Relaxed structures: TeSeO4

Biaxial strain was applied to TeSeO4 in the (100) plane. Positive strain is tensile. The atoms and the rest of the lattice relaxed, so that the only stress is the imposed one.

TeSeO4 (Ima2), relaxed in r2SCAN (VASP):
{"group": "Ima2", "cell": {"a": 6.745, "b": 12.55, "c": 4.43}, "sites": [["O", "4b", 0.25, 0.0048, 0.9174], ["O", "4b", 0.25, 0.2027, 0.856], ["O", "8c", 0.0628, 0.642, 0.75], ["Se", "4b", 0.25, 0.6281, 0.4851], ["Te", "4b", 0.25, 0.139, 0.2454]]}

TeSeO4 (Ima2), relaxed in PBEsol (VASP):
{"group": "Ima2", "cell": {"a": 6.776, "b": 12.596, "c": 4.316}, "sites": [["O", "4b", 0.25, 0.0042, 0.9108], ["O", "4b", 0.25, 0.2007, 0.8385], ["O", "8c", 0.0629, 0.6421, 0.7603], ["Se", "4b", 0.25, 0.6287, 0.4851], ["Te", "4b", 0.25, 0.1389, 0.2488]]}

TeSeO4 (Ima2), -1.5% biaxial strain in the (100) plane, relaxed in r2SCAN (VASP):
{"group": "Ima2", "cell": {"a": 6.754, "b": 12.362, "c": 4.364}, "sites": [["O", "4b", 0.25, 0.0033, 0.5922], ["O", "4b", 0.25, 0.2021, 0.6475], ["O", "8c", 0.0628, 0.6416, 0.745], ["Se", "4b", 0.25, 0.6308, 0.0148], ["Te", "4b", 0.25, 0.1373, 0.2517]]}

TeSeO4 (Ima2), -1.5% biaxial strain in the (100) plane, relaxed in PBEsol (VASP):
{"group": "Ima2", "cell": {"a": 6.783, "b": 12.407, "c": 4.251}, "sites": [["O", "4b", 0.25, 0.0027, 0.5997], ["O", "4b", 0.25, 0.2002, 0.6648], ["O", "8c", 0.0629, 0.6418, 0.7345], ["Se", "4b", 0.25, 0.6316, 0.0153], ["Te", "4b", 0.25, 0.137, 0.2474]]}

TeSeO4 (Ima2), -3% biaxial strain in the (100) plane, relaxed in r2SCAN (VASP):
{"group": "Ima2", "cell": {"a": 6.765, "b": 12.173, "c": 4.297}, "sites": [["O", "4b", 0.25, 0.0018, 0.8979], ["O", "4b", 0.25, 0.2015, 0.8488], ["O", "8c", 0.0626, 0.641, 0.7601], ["Se", "4b", 0.25, 0.6334, 0.4856], ["Te", "4b", 0.25, 0.1354, 0.2513]]}

TeSeO4 (Ima2), -3% biaxial strain in the (100) plane, relaxed in PBEsol (VASP):
{"group": "Ima2", "cell": {"a": 6.792, "b": 12.218, "c": 4.186}, "sites": [["O", "4b", 0.25, 0.001, 0.8898], ["O", "4b", 0.25, 0.1997, 0.8317], ["O", "8c", 0.0628, 0.6413, 0.7707], ["Se", "4b", 0.25, 0.6343, 0.4845], ["Te", "4b", 0.25, 0.135, 0.2564]]}

TeSeO4 (Ima2), -4.5% biaxial strain in the (100) plane, relaxed in r2SCAN (VASP):
{"group": "Ima2", "cell": {"a": 6.779, "b": 11.985, "c": 4.231}, "sites": [["O", "4b", 0.25, 0.0003, 0.8881], ["O", "4b", 0.25, 0.2009, 0.8446], ["O", "8c", 0.0625, 0.6402, 0.7653], ["Se", "4b", 0.25, 0.636, 0.4864], ["Te", "4b", 0.25, 0.1335, 0.2541]]}

TeSeO4 (Ima2), -4.5% biaxial strain in the (100) plane, relaxed in PBEsol (VASP):
{"group": "Ima2", "cell": {"a": 6.802, "b": 12.029, "c": 4.121}, "sites": [["O", "4b", 0.25, 0.1992, 0.8279], ["O", "4b", 0.25, 0.5006, 0.3791], ["O", "8c", 0.0627, 0.6405, 0.7758], ["Se", "4b", 0.25, 0.637, 0.4846], ["Te", "4b", 0.25, 0.1329, 0.2605]]}

TeSeO4 (Ima2), -4.5% biaxial strain in the (100) plane, other dimensions held, relaxed in r2SCAN (VASP):
{"group": "Ima2", "cell": {"a": 6.745, "b": 11.985, "c": 4.231}, "sites": [["O", "4b", 0.25, 0.0003, 0.6123], ["O", "4b", 0.25, 0.2009, 0.6543], ["O", "8c", 0.0627, 0.6406, 0.7349], ["Se", "4b", 0.25, 0.636, 0.0156], ["Te", "4b", 0.25, 0.1336, 0.2443]]}

TeSeO4 (Ima2), -4.5% biaxial strain in the (100) plane, other dimensions held, relaxed in PBEsol (VASP):
{"group": "Ima2", "cell": {"a": 6.776, "b": 12.029, "c": 4.121}, "sites": [["O", "4b", 0.25, 0.1992, 0.8287], ["O", "4b", 0.25, 0.5006, 0.3788], ["O", "8c", 0.063, 0.6407, 0.7758], ["Se", "4b", 0.25, 0.637, 0.4832], ["Te", "4b", 0.25, 0.133, 0.2616]]}
